Relaxed structures from a DFT study of interstitial N in CdS (P63mc)

They can include metastable forms and reference structures, such as a clean host or a free molecule. Learned potentials proposed many of the starting structures, and made any amorphous part.

A periodic cell (Cd48NS48, charge +1, atomic moments summing to 1.3 μB), relaxed in r2SCAN+rVV10:
97
Lattice="0 0 13.4722 12.4308 7.1769 0 0 14.3539 0" pbc="T T T"
Cd 2.117 6.013 0.001
Cd 8.251 9.591 0.004
Cd 12.418 9.577 0.027
Cd 10.322 13.191 0.006
S 2.109 5.988 2.525
S 6.233 5.966 2.507
S 0.02 9.558 2.509
S 4.148 9.552 2.501
S 8.269 9.582 2.527
S 2.084 13.113 2.512
S 6.212 13.158 2.491
S 10.333 13.172 2.53
S 4.194 16.76 2.51
S 8.305 16.755 2.506
S 10.373 20.303 2.522
S 0.019 2.384 2.578
Cd 0.004 4.839 3.276
Cd 10.323 8.344 3.282
Cd 6.207 8.351 3.332
Cd 4.169 11.934 3.337
Cd 2.148 15.51 3.256
Cd 6.251 15.538 3.335
Cd 10.373 15.57 3.344
Cd 4.168 4.787 3.364
Cd 2.083 8.374 3.364
Cd 0.009 11.939 3.357
Cd 8.265 11.97 3.352
Cd 8.294 19.134 3.362
S 10.307 8.346 5.843
S 12.429 12.02 5.835
S 2.159 15.505 5.81
S 4.151 4.787 5.898
S 8.306 4.797 5.895
S 2.075 8.351 5.896
S 6.217 8.36 5.866
S 4.162 11.944 5.87
S 0.006 11.96 5.892
S 8.277 11.971 5.883
S 6.245 15.546 5.869
S 10.38 15.559 5.874
Cd 0.011 2.384 6.1
Cd 2.084 5.966 6.738
Cd 6.23 5.983 6.714
Cd 0.017 9.564 6.714
Cd 4.151 9.555 6.687
Cd 8.263 9.585 6.686
Cd 2.091 13.13 6.686
Cd 6.207 13.166 6.716
Cd 10.34 13.17 6.685
Cd 4.184 16.749 6.689
Cd 8.308 16.751 6.686
Cd 10.378 20.326 6.736
S 0.557 2.16 8.79
S 6.218 5.97 9.248
S 4.133 9.511 9.223
S 0.024 9.592 9.248
S 8.228 9.609 9.223
S 2.112 13.084 9.23
S 6.191 13.184 9.248
S 10.304 13.208 9.224
S 4.253 16.765 9.232
S 8.348 16.805 9.22
S 2.009 5.906 9.276
S 10.407 6.086 9.274
N 11.88 9.897 9.743
Cd 4.14 4.797 10.095
Cd 8.33 4.837 10.06
Cd 2.061 8.331 10.061
Cd 6.2 8.351 10.08
Cd 4.184 11.873 10.07
Cd 0.001 11.975 10.102
Cd 8.254 11.992 10.074
Cd 6.335 15.574 10.072
Cd 10.383 15.595 10.079
Cd 10.163 8.405 10.232
Cd 12.309 12.147 10.252
Cd 2.519 15.308 10.255
S 4.154 4.79 12.62
S 8.292 4.787 12.594
S 2.076 8.375 12.596
S 6.216 8.371 12.612
S 0.007 11.958 12.625
S 4.157 11.957 12.6
S 8.297 11.961 12.605
S 6.236 15.552 12.602
S 10.367 15.559 12.609
S 0.004 4.807 12.735
S 10.347 8.364 12.722
S 2.082 15.552 12.681
Cd 6.232 5.983 13.446
Cd 0.011 9.561 13.448
Cd 4.143 9.566 13.439
Cd 6.226 13.161 13.43
Cd 8.299 16.759 13.448
Cd 2.086 13.12 13.46
Cd 4.193 16.765 13.458
Cd 10.357 20.29 13.467

A periodic cell (Cd48NS48, charge +3), relaxed in r2SCAN+rVV10:
97
Lattice="0 0 13.4722 12.4308 7.1769 0 0 14.3539 0" pbc="T T T"
Cd 12.32 9.535 0.024
Cd 8.308 16.708 0.041
Cd 6.609 6.256 0.21
Cd 4.025 16.092 0.486
S 2.103 5.946 2.406
S 4.154 9.574 2.491
S 8.276 9.582 2.459
S 12.409 9.562 2.535
S 2.077 13.168 2.514
S 6.202 13.18 2.489
S 10.347 13.172 2.473
S 8.297 16.741 2.549
S 12.428 16.753 2.452
S 10.377 20.341 2.481
S 6.24 5.984 2.634
S 4.143 16.715 2.853
Cd 2.062 8.373 3.219
Cd 12.416 11.978 3.25
Cd 10.318 8.373 3.328
Cd 0.006 11.951 3.332
Cd 4.141 11.957 3.329
Cd 8.285 11.964 3.306
Cd 10.396 15.545 3.333
Cd 4.123 4.853 3.374
Cd 6.224 8.444 3.365
Cd 8.374 19.121 3.369
Cd 1.937 1.133 3.465
Cd 6.336 15.486 3.473
S 2.067 8.448 5.759
S 12.35 11.932 5.784
S 8.258 11.994 5.839
S 6.216 8.444 5.886
S 10.326 8.38 5.859
S 0.013 11.998 5.862
S 4.136 11.975 5.859
S 10.385 15.563 5.864
S 8.354 19.119 5.893
S 2.023 1.196 6.002
S 4.118 4.907 6.04
S 6.275 15.55 6.012
Cd 4.15 2.406 6.196
Cd 1.795 6.138 6.594
Cd 10.4 6.014 6.721
Cd 6.41 6.093 6.652
Cd 0.01 9.607 6.672
Cd 4.115 9.591 6.693
Cd 8.304 9.628 6.701
Cd 12.352 9.593 6.721
Cd 2.086 13.12 6.747
Cd 6.191 13.112 6.734
Cd 10.325 13.173 6.667
Cd 8.374 16.762 6.773
Cd 4.04 4.994 8.742
S 6.259 5.995 9.249
S 1.884 6.072 9.156
S 0.011 9.616 9.207
S 4.134 9.587 9.223
S 8.285 9.596 9.235
S 10.332 13.185 9.2
S 10.364 6.012 9.25
S 12.42 9.564 9.253
S 6.165 13.149 9.268
S 2.104 13.225 9.28
S 8.291 16.756 9.302
S 4.158 2.649 9.815
Cd 6.21 8.415 10.024
Cd 0.014 12 10.039
Cd 8.284 11.986 10.041
Cd 10.41 15.561 10.046
Cd 2.066 8.439 10.063
Cd 10.33 8.394 10.092
Cd 4.11 11.943 10.125
Cd 12.336 11.936 10.067
Cd 6.306 15.47 10.083
Cd 8.347 19.145 10.088
Cd 1.975 1.199 10.189
S 4.924 3.885 11.595
N 3.955 4.573 12.458
S 2.122 8.265 12.588
S 10.3 8.326 12.619
S 6.181 8.401 12.569
S 12.426 11.898 12.591
S 4.124 11.978 12.645
S 8.295 12.006 12.575
S 10.331 15.539 12.578
S 12.411 19.045 12.569
S 8.251 19.095 12.628
S 1.994 1.156 12.717
S 6.13 15.638 12.665
Cd 2.084 5.866 13.338
Cd 0.016 9.469 13.397
Cd 4.115 9.583 13.449
Cd 8.267 9.626 13.398
Cd 6.232 13.131 13.432
Cd 10.384 13.167 13.425
Cd 10.39 20.274 13.422
Cd 1.983 13.062 13.46

A periodic cell (Cd48NS48, atomic moments summing to 0.7 μB), relaxed in r2SCAN+rVV10:
97
Lattice="0 0 13.4722 12.4308 7.1769 0 0 14.3539 0" pbc="T T T"
Cd 10.349 6.11 0.048
Cd 10.36 13.149 0.031
Cd 4.119 2.386 0.051
Cd 4.178 9.562 0.052
N 10.384 6.709 2.162
S 0.112 2.495 2.462
S 2.123 5.962 2.509
S 6.247 5.96 2.495
S 0.053 9.427 2.486
S 8.211 9.661 2.458
S 2.039 13.129 2.511
S 6.158 13.128 2.523
S 8.236 16.587 2.486
S 4.176 9.538 2.578
S 10.355 13.151 2.559
S 4.136 16.709 2.578
Cd 10.38 8.666 3.229
Cd 4.173 4.765 3.341
Cd 0.035 4.846 3.362
Cd 2.13 8.309 3.392
Cd 6.271 8.34 3.378
Cd 4.107 11.936 3.374
Cd 8.246 12.01 3.365
Cd 2.045 15.511 3.382
Cd 6.17 15.471 3.422
Cd 10.363 15.558 3.377
S 10.347 19.937 3.366
Cd 0.256 11.688 3.509
Cd 8.017 18.853 3.489
S 10.371 8.453 5.771
S 0.019 4.802 5.893
S 4.152 4.778 5.884
S 2.087 8.347 5.925
S 6.227 8.348 5.907
S 4.137 11.95 5.908
S 8.272 11.973 5.896
S 2.07 15.526 5.913
S 6.211 15.523 5.946
S 10.365 15.565 5.912
S 0.094 11.869 6.02
S 8.197 19.05 6.002
Cd 10.363 5.99 6.399
Cd 0.001 2.406 6.704
Cd 4.135 2.397 6.722
Cd 4.158 9.558 6.728
Cd 8.304 9.569 6.689
Cd 10.362 13.156 6.685
Cd 2.095 5.958 6.75
Cd 6.178 5.982 6.804
Cd 0.02 9.481 6.843
Cd 6.2 13.129 6.762
Cd 2.108 13.165 6.82
Cd 8.286 16.671 6.841
S 10.359 6.004 9.057
S 0.017 2.408 9.236
S 8.276 9.581 9.226
S 10.36 13.154 9.227
S 4.139 2.402 9.258
S 2.089 5.984 9.284
S 6.219 5.974 9.328
S 4.15 9.574 9.263
S 2.073 13.155 9.342
S 6.2 13.155 9.292
S 0 9.559 9.361
S 8.293 16.738 9.36
Cd 10.361 8.354 9.992
Cd 2.075 1.214 10.106
Cd 4.142 4.772 10.136
Cd 2.101 8.371 10.127
Cd 6.219 8.386 10.094
Cd 4.148 11.944 10.144
Cd 8.295 11.964 10.072
Cd 12.427 11.973 10.08
Cd 6.188 15.547 10.113
Cd 10.36 15.507 10.145
Cd 8.364 19.181 10.066
Cd 12.356 19.181 10.063
S 10.354 8.456 12.524
S 0.002 4.824 12.612
S 6.219 8.37 12.628
S 8.276 12.017 12.61
S 2.073 15.543 12.641
S 6.185 15.574 12.643
S 8.356 19.166 12.63
S 12.356 19.175 12.628
S 4.147 4.773 12.666
S 2.101 8.4 12.655
S 4.138 11.948 12.674
S 10.363 15.54 12.671
Cd 2.074 6.003 13.449
Cd 6.252 5.962 13.412
Cd 0.008 9.601 13.414
Cd 8.285 9.615 13.39
Cd 12.425 9.592 13.403
Cd 2.034 13.135 13.425
Cd 8.279 16.763 13.413
Cd 6.202 13.187 13.469

A periodic cell (Cd48NS48, charge +2, atomic moments summing to 0.6 μB), relaxed in r2SCAN+rVV10:
97
Lattice="0 0 13.4722 12.4308 7.1769 0 0 14.3539 0" pbc="T T T"
S 1.658 1.468 0.233
Cd 4.227 2.467 0.203
Cd 2.061 13.083 0.202
N 1.193 1.76 1.836
S 12.168 9.741 2.074
S 2.184 5.937 2.503
S 6.314 5.965 2.466
S 0.089 9.527 2.466
S 4.237 9.514 2.474
S 8.372 9.56 2.484
S 6.285 13.142 2.51
S 10.425 13.129 2.488
S 8.411 16.726 2.471
S 10.471 20.288 2.507
S 2.2 13.008 2.697
S 4.378 16.752 2.697
Cd 6.304 8.335 3.315
Cd 2.16 8.359 3.316
Cd 8.343 11.95 3.321
Cd 10.462 15.531 3.324
Cd 8.358 19.101 3.312
Cd 4.277 4.828 3.406
Cd 0.094 4.897 3.367
Cd 10.328 8.261 3.378
Cd 4.323 11.831 3.415
Cd 0.056 11.859 3.404
Cd 6.452 15.489 3.418
Cd 2.501 15.34 3.573
S 2.102 8.397 5.845
S 6.236 8.368 5.844
S 8.324 11.965 5.842
S 10.394 15.577 5.849
S 8.298 19.137 5.843
S 0.039 4.786 5.871
S 4.194 4.811 5.918
S 10.395 8.371 5.878
S 0.024 11.937 5.916
S 4.224 11.951 5.93
S 6.292 15.524 5.936
S 2.099 15.559 6.027
Cd 8.286 9.584 6.648
Cd 10.371 13.19 6.636
Cd 2.116 6.021 6.669
Cd 6.271 6.008 6.732
Cd 0.032 9.543 6.738
Cd 4.175 9.547 6.722
Cd 12.404 9.606 6.749
Cd 2.117 13.075 6.69
Cd 4.261 16.783 6.696
Cd 8.343 16.773 6.737
Cd 10.363 20.306 6.665
Cd 6.291 13.143 6.772
S 2.162 6.016 9.196
S 8.266 9.6 9.176
S 10.338 13.193 9.17
S 10.389 20.264 9.194
S 6.26 5.989 9.26
S 0.034 9.557 9.264
S 4.164 9.59 9.251
S 12.373 9.621 9.335
S 2.101 13.119 9.259
S 6.257 13.153 9.293
S 4.209 16.768 9.262
S 8.296 16.752 9.261
Cd 2.076 1.211 9.429
Cd 0.033 4.949 9.921
Cd 10.254 8.286 9.921
Cd 4.191 4.81 10.079
Cd 2.116 8.384 10.085
Cd 6.233 8.384 10.055
Cd 0.018 11.939 10.082
Cd 4.197 11.96 10.1
Cd 8.339 11.952 10.084
Cd 6.26 15.532 10.103
Cd 10.377 15.558 10.058
Cd 8.315 19.131 10.095
S 10.13 8.261 12.461
S 12.428 12.227 12.463
S 4.128 4.741 12.618
S 8.267 4.803 12.62
S 2.061 8.405 12.612
S 6.122 8.397 12.583
S 0.047 12.022 12.621
S 8.322 11.957 12.617
S 4.11 12.073 12.637
S 6.123 15.545 12.641
S 10.313 15.635 12.584
Cd 11.89 9.889 12.849
Cd 6.19 6.013 13.408
Cd 8.17 9.563 13.435
Cd 4.095 9.66 13.419
Cd 10.325 13.275 13.436
Cd 8.208 16.763 13.419
Cd 12.409 16.773 13.407
Cd 2.133 6.028 13.453
Cd 6.257 13.149 13.457
Cd 10.363 20.281 13.457

A periodic cell (Cd24NS24, charge -1), relaxed in r2SCAN+rVV10:
49
Lattice="8.2872 0 -6.7361 -4.1436 7.1769 -6.7361 4.1436 7.1769 6.7361" pbc="T T T"
Cd 4.17 4.832 -10.102
Cd 2.345 8.33 -10.034
S 6.199 8.399 -7.663
S 4.135 4.712 -7.577
S 2.17 8.304 -7.479
Cd 8.227 2.399 -6.784
Cd 6.156 6.005 -6.834
Cd 8.231 9.606 -6.771
Cd 2.102 5.911 -6.692
Cd 4.171 9.607 -6.733
N 3.342 2.233 -4.531
S -0.005 9.579 -4.526
S 8.417 2.452 -4.261
S 6.301 6.137 -4.3
S -2.057 6.003 -4.248
S 2.098 5.994 -4.167
S 4.107 9.649 -4.207
S 8.227 9.645 -4.244
S 6.235 13.183 -4.228
Cd -1.943 8.414 -3.476
Cd 1.978 8.445 -3.51
S 4.501 2.659 -3.401
Cd 0.025 4.762 -3.413
Cd 8.246 4.811 -3.387
Cd 6.176 8.48 -3.4
Cd 10.195 8.397 -3.269
Cd 4.156 12.035 -3.347
Cd 4.268 5.145 -3.211
S 1.912 1.155 -0.985
S -0.045 4.799 -0.872
S 6.064 8.35 -0.898
S 1.96 8.411 -0.947
S -0.067 11.975 -0.909
S 8.241 4.812 -0.848
S 4.127 11.985 -0.818
S 4.072 4.952 -0.69
S 10.213 8.44 -0.746
Cd 4.092 2.397 -0.63
Cd 2.016 13.168 -0.057
Cd 10.325 6.02 -0.039
Cd 1.95 6.074 0.03
Cd 4.026 9.561 -0.046
Cd 6.209 6.018 0.072
Cd 8.056 9.51 0.175
S 3.877 9.591 2.477
S 6.156 5.888 2.572
S 2.024 6.038 2.563
Cd 5.945 8.323 3.188
Cd 4.059 4.676 3.264

A periodic cell (Cd24NS24, charge -1), relaxed in r2SCAN+rVV10:
49
Lattice="8.2872 0 -6.7361 -4.1436 7.1769 -6.7361 4.1436 7.1769 6.7361" pbc="T T T"
Cd 2.052 8.306 -10.096
S 4.038 4.737 -7.575
S 2.007 8.353 -7.55
S 6.198 8.337 -7.54
Cd 4.111 9.569 -6.791
Cd 6.153 13.07 -6.758
Cd 8.263 2.327 -6.656
Cd 6.104 5.938 -6.721
Cd 1.992 5.952 -6.742
Cd 8.313 9.43 -6.645
S 4.148 2.379 -4.164
S 6.118 5.937 -4.208
S -2.096 6.034 -4.2
S 2.08 6.02 -4.213
S 4.189 9.55 -4.238
S 0.021 9.601 -4.184
S 6.265 13.103 -4.208
S 8.248 2.326 -4.146
S 8.349 9.499 -4.113
Cd -0.008 4.839 -3.492
Cd 8.322 4.818 -3.508
Cd 6.232 8.306 -3.379
Cd 2.099 8.409 -3.387
Cd 8.329 11.914 -3.374
Cd 4.091 4.755 -3.321
Cd -2.054 8.429 -3.345
Cd 4.253 11.901 -3.311
Cd 0.214 11.934 -3.204
S -0.316 4.589 -1.01
S 8.233 4.762 -0.943
S 2.032 8.252 -0.867
S 2.038 1.156 -0.82
S 4.041 4.792 -0.813
S 6.174 8.309 -0.836
S 4.093 11.86 -0.79
S 10.29 8.332 -0.674
S -0.011 11.843 -0.691
Cd 1.721 5.79 -0.186
Cd 4.086 2.419 0.007
Cd 6.15 5.919 0.015
Cd 4.074 9.416 0.032
Cd 8.197 9.542 0.044
Cd 2.043 13.121 0.012
N 1.503 5.558 1.912
S 6.409 5.958 2.537
S 2.856 6.381 2.469
S 4.25 9.635 2.526
Cd 6.234 8.329 3.37
Cd 2.195 8.482 3.564

A periodic cell (Cd24NS24, charge -1), relaxed in r2SCAN+rVV10:
49
Lattice="8.2872 0 -6.7361 -4.1436 7.1769 -6.7361 4.1436 7.1769 6.7361" pbc="T T T"
Cd 4.202 4.805 -10.159
Cd 2.369 8.235 -10.104
S 6.217 8.37 -7.729
S 4.164 4.665 -7.648
S 2.198 8.236 -7.542
Cd 6.165 5.974 -6.893
Cd 4.181 9.56 -6.788
Cd 2.149 5.843 -6.726
N 3.301 2.414 -4.557
S 0.012 9.563 -4.615
S 6.29 6.115 -4.361
S 8.422 2.411 -4.309
S -2.038 5.988 -4.313
S 4.113 9.634 -4.261
S 8.227 9.616 -4.301
S 6.254 13.107 -4.316
S 2.118 5.973 -4.207
Cd 1.983 8.425 -3.578
Cd 0.044 4.739 -3.481
Cd 8.223 4.769 -3.45
Cd -1.916 8.4 -3.536
S 4.559 2.607 -3.427
Cd 6.174 8.459 -3.438
Cd 4.174 12.012 -3.38
Cd 10.175 8.363 -3.292
Cd 4.275 5.087 -3.249
S 1.924 1.129 -1.048
S 1.978 8.386 -1.017
S -0.033 11.927 -0.991
S -0.03 4.773 -0.931
S 8.24 4.765 -0.911
S 6.098 8.329 -0.939
S 4.153 11.952 -0.855
S 10.228 8.396 -0.768
Cd 4.121 2.351 -0.656
S 4.066 4.918 -0.717
Cd -0.039 2.379 -0.102
Cd 10.35 5.947 -0.127
Cd 4.047 9.53 -0.094
Cd -0.037 9.564 -0.083
Cd 2.034 13.144 -0.122
Cd 6.217 5.981 0.013
Cd 1.946 6.062 -0.006
Cd 8.109 9.482 0.16
S 3.849 9.565 2.428
S 6.193 5.9 2.525
S 2.018 6.009 2.53
Cd 5.97 8.346 3.113
Cd 4.086 4.667 3.176

A periodic cell (Cd24NS24, charge +1, atomic moments summing to 1.3 μB), relaxed in r2SCAN+rVV10:
49
Lattice="8.2872 0 -6.7361 -4.1436 7.1769 -6.7361 4.1436 7.1769 6.7361" pbc="T T T"
Cd 5.973 8.271 -10.228
S 6.169 8.365 -7.708
S 4.098 4.776 -7.609
S 1.998 8.377 -7.532
Cd 8.159 2.389 -6.787
Cd 2.034 5.962 -6.784
Cd 6.15 5.998 -6.779
Cd 4.119 9.557 -6.809
N -0.572 9.234 -4.676
S 8.17 2.438 -4.252
S 4.235 9.61 -4.269
S 8.263 9.607 -4.329
S 4.131 2.41 -4.231
S -2.096 5.912 -4.227
S 2.062 5.933 -4.237
S 6.173 6.012 -4.239
S 6.182 13.188 -4.198
S 0.498 9.893 -3.729
Cd 2.056 1.264 -3.428
Cd 4.157 4.767 -3.37
Cd 8.222 4.805 -3.372
Cd 6.286 8.388 -3.393
Cd 10.291 8.447 -3.425
Cd 8.23 11.949 -3.401
Cd 4.133 11.976 -3.37
Cd 6.155 1.199 -3.338
Cd -0.013 4.798 -3.341
Cd 2.518 8.144 -3.248
S 1.892 1.124 -0.906
S 8.233 4.777 -0.852
S 6.164 8.36 -0.869
S 10.26 8.364 -0.897
S 4.099 11.948 -0.851
S 4.093 4.734 -0.821
S -0.057 4.79 -0.827
S 2.077 8.345 -0.797
S -0.086 11.994 -0.783
Cd 3.965 2.301 -0.191
Cd 6.161 5.967 -0.052
Cd -0.06 9.544 -0.131
Cd 2.028 5.936 -0.016
Cd 10.255 6.013 0.018
Cd 4.137 9.577 0.016
Cd 8.222 9.569 -0.027
Cd 2.039 13.116 -0.006
S 1.98 6.029 2.51
S 6.253 6.047 2.484
S 4.109 9.598 2.532
Cd 4.114 5.33 3.516

A periodic cell (Cd24NS24, charge +1, atomic moments summing to 1.3 μB), relaxed in r2SCAN+rVV10:
49
Lattice="8.2872 0 -6.7361 -4.1436 7.1769 -6.7361 4.1436 7.1769 6.7361" pbc="T T T"
Cd 6.199 8.362 -10.098
S 4.153 4.773 -7.626
S 2.094 8.366 -7.624
S 6.213 8.384 -7.579
Cd 6.233 5.975 -6.853
Cd 2.089 5.969 -6.807
Cd 6.231 13.136 -6.757
Cd 8.26 2.39 -6.719
Cd 4.145 9.553 -6.726
Cd 0.012 9.239 -6.598
S 4.146 2.284 -4.376
S 2.092 5.988 -4.265
S 6.285 5.989 -4.324
S 8.295 2.399 -4.2
S -2.052 5.997 -4.239
S 4.158 9.576 -4.206
S 8.312 9.567 -4.222
S 6.237 13.154 -4.227
S 0.025 9.537 -4.126
Cd 4.196 4.717 -3.827
Cd 0.019 4.793 -3.462
Cd 6.232 8.355 -3.463
Cd 2.095 1.249 -3.362
Cd 6.214 1.204 -3.429
Cd 8.269 4.775 -3.364
Cd 2.132 8.344 -3.372
Cd 0.02 11.948 -3.369
Cd 8.314 11.969 -3.429
Cd 4.216 11.946 -3.338
N 4.408 4.391 -1.652
S 0.005 4.745 -0.916
S 10.387 8.343 -0.867
S 6.186 8.352 -0.921
S 2.047 1.205 -0.835
S 8.29 4.763 -0.835
S 2.076 8.393 -0.842
S 4.151 11.943 -0.82
S 0.004 11.954 -0.849
S 4.153 4.859 -0.169
Cd 8.289 9.537 -0.166
Cd -0.007 9.58 -0.015
Cd 4.163 9.555 0.002
Cd 2.068 13.144 -0.039
Cd 1.777 6.128 0.118
Cd 6.527 6.17 0.196
S 4.168 9.566 2.518
S 2.076 5.977 2.59
S 6.262 5.992 2.655
Cd 2.099 8.397 3.352

A periodic cell (Cd24NS24, charge +3), relaxed in r2SCAN+rVV10:
49
Lattice="8.2872 0 -6.7361 -4.1436 7.1769 -6.7361 4.1436 7.1769 6.7361" pbc="T T T"
Cd 2.081 8.409 -10.05
S 5.723 4.207 -8.207
S 6.103 8.505 -7.669
S 7.726 4.731 -7.638
S 2.097 8.369 -7.54
N 4.695 4.937 -7.414
Cd 8.214 9.524 -6.779
Cd 8.256 2.253 -6.704
Cd 1.93 6.047 -6.709
Cd -0.002 9.502 -6.656
Cd 4.081 9.697 -6.705
Cd 6.028 6.523 -6.291
S -2.041 5.976 -4.258
S 8.249 2.402 -4.223
S 2.105 5.987 -4.22
S 8.228 9.518 -4.219
S 4.124 9.567 -4.2
Cd 8.199 11.987 -4.159
S 6.103 13.241 -4.231
S 4.124 2.407 -4.104
S -0.019 9.568 -4.147
S 6.204 6.036 -3.947
Cd 0.058 4.768 -3.523
Cd -2.111 8.365 -3.469
Cd 8.282 4.737 -3.352
Cd 10.296 8.332 -3.398
Cd 2.061 8.39 -3.391
Cd 4.079 11.953 -3.431
Cd 4.12 4.788 -3.336
Cd 0 11.932 -3.273
Cd 6.161 8.484 -3.234
S 1.986 8.349 -0.856
S 10.26 8.399 -0.853
S 4.182 11.925 -0.885
S 2.053 1.231 -0.833
S 4.028 4.68 -0.827
S 8.195 4.858 -0.837
S 6.028 8.348 -0.745
S -0.013 11.976 -0.72
Cd 10.286 5.974 -0.056
Cd 2.136 13.187 -0.101
Cd 6.076 5.907 0.017
Cd 3.994 9.607 0.074
Cd 2.309 6.132 0.156
Cd 8.13 9.066 0.254
S 6.148 5.977 2.547
S 2.052 5.933 2.598
S 4.087 9.54 2.592
Cd 6.176 8.347 3.381

A periodic cell (Cd24NS24, charge +3), relaxed in r2SCAN+rVV10:
49
Lattice="8.2872 0 -6.7361 -4.1436 7.1769 -6.7361 4.1436 7.1769 6.7361" pbc="T T T"
Cd 2.189 8.258 -10.133
Cd 4.295 4.786 -9.992
S 2.078 8.304 -7.609
S 6.108 8.308 -7.621
S 4.154 4.713 -7.521
Cd 6.221 5.939 -6.823
Cd 0.027 9.482 -6.805
Cd 4.084 9.546 -6.773
Cd 2.097 5.95 -6.718
Cd 6.266 13.089 -6.71
S 8.82 6.904 -4.927
S 8.066 9.567 -4.392
S -0.064 9.547 -4.268
S 4.023 9.686 -4.251
S 4.296 2.342 -4.209
S 8.359 2.424 -4.153
S -1.997 5.91 -4.232
S 2.2 5.979 -4.165
S 6.242 6.022 -4.247
S 6.377 13.043 -4.204
N 9.05 8.211 -4.05
Cd 2.025 8.386 -3.45
Cd 4.205 4.676 -3.358
Cd 0.099 4.784 -3.447
Cd -2.071 8.286 -3.392
Cd 5.901 8.359 -3.372
Cd 2.241 1.247 -3.309
Cd 0.475 11.745 -3.338
Cd 4.241 12.049 -3.348
Cd 8.158 4.699 -3.243
S -0.002 4.719 -0.887
S 2.041 8.411 -0.87
S 6.217 8.359 -0.904
S 0.021 11.977 -0.918
S 2.068 1.155 -0.82
S 4.251 4.733 -0.81
S 8.339 4.793 -0.802
S 4.176 11.955 -0.836
Cd 2.134 5.947 -0.622
S 10.412 8.357 -0.571
Cd -0.129 9.55 -0.3
Cd 4.15 9.561 -0.104
Cd 6.276 6.016 -0.014
Cd 8.234 9.524 0.018
Cd 2.111 13.121 -0.018
Cd 0.116 2.407 0.101
S 4.337 9.569 2.436
S 6.313 6.076 2.496
Cd 2.643 8.63 3.849

A periodic cell (Cd24NS24, charge +3), relaxed in r2SCAN+rVV10:
49
Lattice="8.2872 0 -6.7361 -4.1436 7.1769 -6.7361 4.1436 7.1769 6.7361" pbc="T T T"
Cd 4.169 4.883 -10.223
S 4.178 4.789 -7.702
S 2.149 8.32 -7.471
S 6.252 8.326 -7.518
Cd 2.176 5.916 -6.686
Cd 6.224 5.935 -6.741
Cd -1.971 5.99 -6.686
Cd 0.037 9.467 -6.688
Cd 4.23 9.552 -6.695
N 6.467 13.323 -4.453
S 4.255 2.337 -4.262
S 8.46 2.381 -4.186
S 2.102 5.908 -4.173
S 6.189 5.948 -4.21
S -2.023 6.009 -4.185
S 0.126 9.473 -4.182
S 4.202 9.506 -4.181
S 8.243 9.646 -4.216
Cd 0.299 11.872 -3.578
Cd 8.244 4.778 -3.476
Cd 6.265 8.318 -3.355
Cd 2.175 1.18 -3.343
Cd 4.145 4.747 -3.324
Cd 0.01 4.788 -3.314
Cd 2.165 8.262 -3.289
Cd -1.932 8.357 -3.278
Cd 6.373 1.732 -3.084
Cd 3.856 11.692 -3.139
Cd 10.584 5.74 -1.369
S 0.299 11.823 -0.985
S 8.349 4.743 -0.866
S 2.129 1.148 -0.847
S -0.001 4.704 -0.778
S 4.195 4.677 -0.793
S 6.271 8.342 -0.837
S 2.153 8.275 -0.733
S 4.236 11.923 -0.74
S 10.391 8.114 -0.389
Cd 6.245 5.949 -0.114
Cd 8.257 9.644 -0.09
Cd 0.126 2.34 0.032
Cd 2.107 5.859 -0.033
Cd 0.04 9.492 -0.04
Cd 4.219 9.514 0.05
S 9.632 6.81 1.399
S 6.433 6.025 2.425
S 4.254 9.569 2.6
S 2.189 5.954 2.657
Cd 2.086 8.454 2.896

A periodic cell (Cd48NS48, atomic moments summing to 0.7 μB), relaxed in r2SCAN+rVV10:
97
Lattice="0 0 13.4722 12.4308 7.1769 0 0 14.3539 0" pbc="T T T"
Cd 6.175 5.982 0.002
S 1.689 8.153 0.006
Cd 12.385 9.48 0.005
Cd 8.34 9.578 0.003
Cd 2.06 13.122 0.002
Cd 6.238 13.209 0.012
Cd 8.198 16.75 0.016
Cd 1.962 5.589 0.129
Cd 12.039 16.86 0.129
S 4.216 9.608 2.407
S 6.2 5.964 2.531
S 10.348 5.977 2.507
S 12.414 9.541 2.537
S 8.299 9.567 2.531
S 2.061 13.143 2.531
S 6.217 13.167 2.538
S 10.364 13.158 2.531
S 4.139 16.736 2.524
S 8.264 16.736 2.547
S 2.052 5.842 2.636
S 12.304 16.798 2.635
Cd 2.075 8.373 2.975
Cd 6.213 8.367 3.33
Cd 8.284 11.962 3.348
Cd 4.177 4.743 3.438
Cd 10.346 8.352 3.376
Cd 12.367 11.907 3.442
Cd 4.144 11.951 3.353
Cd 2.073 15.543 3.354
Cd 6.197 15.548 3.385
Cd 8.288 19.135 3.354
Cd 12.413 19.192 3.425
Cd 10.293 15.517 3.455
S 2.083 8.367 5.655
S 10.356 8.349 5.905
S 6.218 8.354 5.862
S -0.001 11.946 5.949
S 4.143 11.951 5.878
S 8.283 11.953 5.879
S 2.074 15.536 5.887
S 6.205 15.549 5.914
S 8.284 19.126 5.887
S 4.134 4.776 5.955
S 12.42 11.948 5.961
S 10.362 15.535 5.973
Cd 4.1 9.523 6.637
Cd 0.002 2.361 6.727
Cd 6.223 5.973 6.727
Cd 2.06 6.064 6.687
Cd 0.09 9.513 6.688
Cd 8.274 9.561 6.697
Cd 6.212 13.143 6.71
Cd 2.081 13.152 6.726
Cd 8.277 16.745 6.739
Cd 10.347 20.312 6.742
Cd 10.336 13.132 6.761
Cd 4.13 16.73 6.752
S 2.061 6.054 9.25
S 4.208 9.599 9.171
S 8.313 9.584 9.234
S 6.242 13.178 9.244
S 0.02 2.378 9.259
S 4.132 2.389 9.285
S 6.21 5.973 9.261
S 0.07 9.521 9.254
S 10.353 13.15 9.289
S 2.069 13.151 9.26
S 8.293 16.763 9.269
S 10.354 20.319 9.276
Cd 0.023 4.785 10.034
Cd 4.105 4.801 10.043
Cd 6.24 8.38 10.043
Cd 0.003 11.92 10.043
Cd 4.168 11.97 10.037
Cd 10.384 15.564 10.033
Cd 8.274 4.791 10.112
Cd 10.368 8.371 10.061
Cd 8.281 11.958 10.113
Cd 2.071 15.53 10.114
Cd 6.225 15.561 10.084
Cd 2.179 8.424 10.169
N 2.685 8.718 12.29
S 4.107 4.795 12.595
S 8.251 4.776 12.649
S 6.337 8.335 12.575
S 10.341 8.326 12.597
S 12.321 11.843 12.577
S 8.271 11.962 12.647
S 4.173 12.083 12.569
S 10.21 15.52 12.575
S 6.162 15.573 12.615
S 12.421 19.112 12.599
S 2.05 15.524 12.65
Cd 4.376 9.704 13.336
Cd 10.339 20.312 13.439
Cd 4.105 2.401 13.46
Cd 10.354 13.16 13.469
